Relaxed structures: HfPdCu

The outermost plane of Cu on both faces of a (110) film of HfPdCu was replaced by Mn, Co or Zn. The film has 18 atoms in its cell. They relaxed, at the in-plane lattice that an earlier step gave it.

A (110) film of HfPdCu, about 7 Å thick, relaxed in PBEsol (Quantum ESPRESSO):
18
Lattice="8.373 0 0 0 4.7257 0 0 0 17.7257" pbc="T T F"
Hf 4.186 0 6.493
Hf 0 2.363 6.512
Cu 1.34 0 6.578
Cu 7.033 0 6.578
Pd 2.716 2.363 6.654
Pd 5.657 2.363 6.654
Hf 0 0 8.863
Pd 2.773 0 8.863
Pd 5.6 0 8.863
Cu 1.311 2.363 8.863
Hf 4.186 2.363 8.863
Cu 7.062 2.363 8.863
Cu 1.34 0 11.148
Cu 7.033 0 11.148
Pd 2.716 2.363 11.072
Pd 5.657 2.363 11.072
Hf 4.186 0 11.232
Hf 0 2.363 11.213

A (110) film of HfPdCu, about 7 Å thick, relaxed in r2SCAN (our DFT code):
18
Lattice="8.373 0 0 0 4.7257 0 0 0 17.7257" pbc="T T F"
Hf 4.186 0 6.464
Hf 0 2.363 6.484
Cu 1.339 0 6.56
Cu 7.034 0 6.56
Pd 2.713 2.363 6.635
Pd 5.66 2.363 6.635
Hf 0 0 8.863
Pd 2.769 0 8.863
Pd 5.604 0 8.863
Cu 1.31 2.363 8.863
Hf 4.186 2.363 8.863
Cu 7.063 2.363 8.863
Pd 2.713 2.363 11.09
Pd 5.66 2.363 11.09
Cu 1.339 0 11.166
Cu 7.034 0 11.166
Hf 0 2.363 11.242
Hf 4.186 0 11.262

A (110) film of HfPdCu, about 7 Å thick, with Mn for the outermost Cu, spin-polarized, relaxed in PBEsol (Quantum ESPRESSO):
18
Lattice="8.373 0 0 0 4.7257 0 0 0 17.7441" pbc="T T F"
Mn 1.323 0 6.434
Mn 7.05 0 6.434
Hf 4.186 0 6.491
Hf 0 2.363 6.534
Pd 2.739 2.363 6.652
Pd 5.634 2.363 6.652
Hf 0 0 8.872
Pd 2.768 0 8.872
Pd 5.605 0 8.872
Cu 1.333 2.363 8.872
Hf 4.186 2.363 8.872
Cu 7.04 2.363 8.872
Pd 2.739 2.363 11.092
Pd 5.634 2.363 11.092
Hf 0 2.363 11.21
Mn 1.323 0 11.31
Hf 4.186 0 11.253
Mn 7.05 0 11.31

A (110) film of HfPdCu, about 7 Å thick, with Mn for the outermost Cu, spin-polarized, relaxed in r2SCAN (our DFT code):
18
Lattice="8.373 0 0 0 4.7257 0 0 0 17.7441" pbc="T T F"
Mn 1.369 0 6.219
Mn 7.004 0 6.219
Hf 4.186 0 6.477
Hf 0 2.363 6.559
Pd 2.722 2.363 6.633
Pd 5.651 2.363 6.633
Hf 0 0 8.872
Pd 2.743 0 8.872
Pd 5.63 0 8.872
Cu 1.349 2.363 8.872
Hf 4.186 2.363 8.872
Cu 7.024 2.363 8.872
Pd 2.722 2.363 11.111
Pd 5.651 2.363 11.111
Hf 0 2.363 11.185
Hf 4.186 0 11.267
Mn 1.369 0 11.525
Mn 7.004 0 11.525

A (110) film of HfPdCu, about 7 Å thick, with Co for the outermost Cu, spin-polarized, relaxed in PBEsol (Quantum ESPRESSO):
18
Lattice="8.373 0 0 0 4.7257 0 0 0 17.7441" pbc="T T F"
Hf 4.186 0 6.501
Hf 0 2.363 6.491
Co 1.185 0 6.682
Co 7.188 0 6.682
Pd 2.736 2.363 6.658
Pd 5.637 2.363 6.658
Hf 0 0 8.872
Pd 2.798 0 8.872
Pd 5.575 0 8.872
Cu 1.318 2.363 8.872
Hf 4.186 2.363 8.872
Cu 7.055 2.363 8.872
Co 1.185 0 11.062
Co 7.188 0 11.062
Pd 2.736 2.363 11.086
Pd 5.637 2.363 11.086
Hf 4.186 0 11.243
Hf 0 2.363 11.253

A (110) film of HfPdCu, about 7 Å thick, with Co for the outermost Cu, spin-polarized, relaxed in r2SCAN (our DFT code):
18
Lattice="8.373 0 0 0 4.7257 0 0 0 17.7441" pbc="T T F"
Hf 4.186 0 6.495
Hf 0 2.363 6.471
Co 1.152 0 6.558
Co 7.221 0 6.558
Pd 2.727 2.363 6.649
Pd 5.646 2.363 6.649
Hf 0 0 8.872
Pd 2.781 0 8.872
Pd 5.592 0 8.872
Cu 1.317 2.363 8.872
Hf 4.186 2.363 8.872
Cu 7.056 2.363 8.872
Pd 2.727 2.363 11.095
Pd 5.646 2.363 11.095
Co 1.152 0 11.186
Hf 4.186 0 11.249
Co 7.221 0 11.186
Hf 0 2.363 11.273

A (110) film of HfPdCu, about 7 Å thick, with Zn for the outermost Cu, relaxed in PBEsol (Quantum ESPRESSO):
18
Lattice="8.373 0 0 0 4.7257 0 0 0 17.7441" pbc="T T F"
Zn 1.429 0 6.384
Zn 6.944 0 6.384
Hf 4.186 0 6.49
Hf 0 2.363 6.559
Pd 2.713 2.363 6.632
Pd 5.66 2.363 6.632
Hf 0 0 8.872
Pd 2.748 0 8.872
Pd 5.625 0 8.872
Cu 1.327 2.363 8.872
Hf 4.186 2.363 8.872
Cu 7.046 2.363 8.872
Pd 2.713 2.363 11.112
Pd 5.66 2.363 11.112
Hf 0 2.363 11.185
Hf 4.186 0 11.255
Zn 1.429 0 11.36
Zn 6.944 0 11.36

A (110) film of HfPdCu, about 7 Å thick, with Zn for the outermost Cu, relaxed in r2SCAN (our DFT code):
18
Lattice="8.373 0 0 0 4.7257 0 0 0 17.7441" pbc="T T F"
Zn 1.424 0 6.37
Zn 6.949 0 6.37
Hf 4.186 0 6.456
Hf 0 2.363 6.519
Pd 2.708 2.363 6.616
Pd 5.665 2.363 6.616
Hf 0 0 8.872
Pd 2.747 0 8.872
Pd 5.626 0 8.872
Cu 1.321 2.363 8.872
Hf 4.186 2.363 8.872
Cu 7.052 2.363 8.872
Pd 2.708 2.363 11.128
Pd 5.665 2.363 11.128
Hf 0 2.363 11.225
Hf 4.186 0 11.288
Zn 1.424 0 11.374
Zn 6.949 0 11.374
